Crystal record: BeMnFeNi (P1)

The starting structure is that of Fe2NiB (I-4), with the Fe on one of its sites replaced by Mn, and B replaced by Be.

VASP relaxed the atoms and the lattice in PBE, with PBE PAW potentials (Be, Mn_pv, Fe_pv, Ni_pv), a 520 eV cutoff, Gaussian smearing of 0.1 eV and 7×7×7 k-points along the computed cell's own vectors. The spins are collinear and spin–orbit coupling is left out, so no moment has an orbital part. An atom's moment is the part within a sphere round it, so the atoms' moments needn't add up to the cell's. In a test, such moments on V to Ni lay typically 0.2 to 0.4 μB from measured ordered moments. In a test, a search of spin orders like the one below ended with antiparallel spins for three in four known antiferromagnets, and with parallel ones for seven in eight ferromagnets.

Computing times, on virtual CPUs of a shared Intel Xeon server
Method | k-points | Work | Runs | Total CPU time
PBE (VASP) | 7×7×7 | 1 cell of 16 atoms, relaxed | 10 | 29 h
A total includes any relaxation, mostly from another method's geometry, and further runs for band edges, spin states, other properties or references, whose cells and meshes can differ.

The PBE formation energy is against the pure elements, each relaxed by the same method, and has no fitted corrections. In a test on known compounds, such values lay typically 0.05 eV per atom from measured enthalpies, and over 0.18 in one case of ten. It doesn't show whether the crystal is stable against other compounds.

Net spin moment of the 16-atom cell: PBE gives 13.05 μB
Formation energy: PBE gives −0.013 eV/atom
Volume: PBE gives 10.43 Å³ per atom

In PBE the state given has antiparallel spins that don't cancel, and no gap or one of under 0.1 eV. Its spins started with sizes of 4 μB on Mn, 3 μB on Fe and 1.5 μB on Ni. The crystal was first relaxed from a start with parallel spins, and two other patterns of signs were then tried at that geometry. The lower lay 1 meV per atom of Fe, Mn or Ni below the first state, so it was relaxed in its turn and is the one given. The first had parallel spins, with a net moment of 20.76 μB for this cell. So small a difference leaves the true order open. The relaxation kept the symmetry of the atoms and their starting spins. Any distortions of under 0.02 Å were then averaged out. The crystal started in the space group I-4 and ended in P1. That change may belong to this one state at 0 K, and need not be seen in a sample.

The crystal is triclinic (P1). Its 16-atom cell in JSON:
{"lattice_angstrom": [[-4.3343, 4.4247, 2.2036], [4.3529, -4.4063, 2.2039], [4.278, 4.3499, -2.1673]], "species": ["Be", "Be", "Be", "Be", "Mn", "Mn", "Mn", "Mn", "Fe", "Fe", "Fe", "Fe", "Ni", "Ni", "Ni", "Ni"], "fractional": [[0.1934, 0.4285, 0.6701], [0.7633, 0.5227, 0.3233], [0.4756, 0.812, 0.2523], [0.5668, 0.2368, 0.7595], [0.6216, 0.9542, 0.619], [0.3372, 0.0118, 0.3945], [0.9877, 0.3786, 0.3314], [0.0477, 0.6517, 0.6628], [0.1491, 0.1121, 0.8106], [0.3136, 0.3499, 0.1828], [0.653, 0.8378, 0.9717], [0.8855, 0.6994, 0.0261], [0.5745, 0.5293, 0.5998], [0.9218, 0.9701, 0.3936], [0.0342, 0.4318, 0.9588], [0.4748, 0.0735, 0.0436]]}

Spin moments in μB, in the same order of atoms:
PBE: −0.08 −0.09 −0.11 −0.06 1.86 2.17 2.17 −2.70 2.09 2.25 2.22 2.17 0.32 0.47 0.30 0.37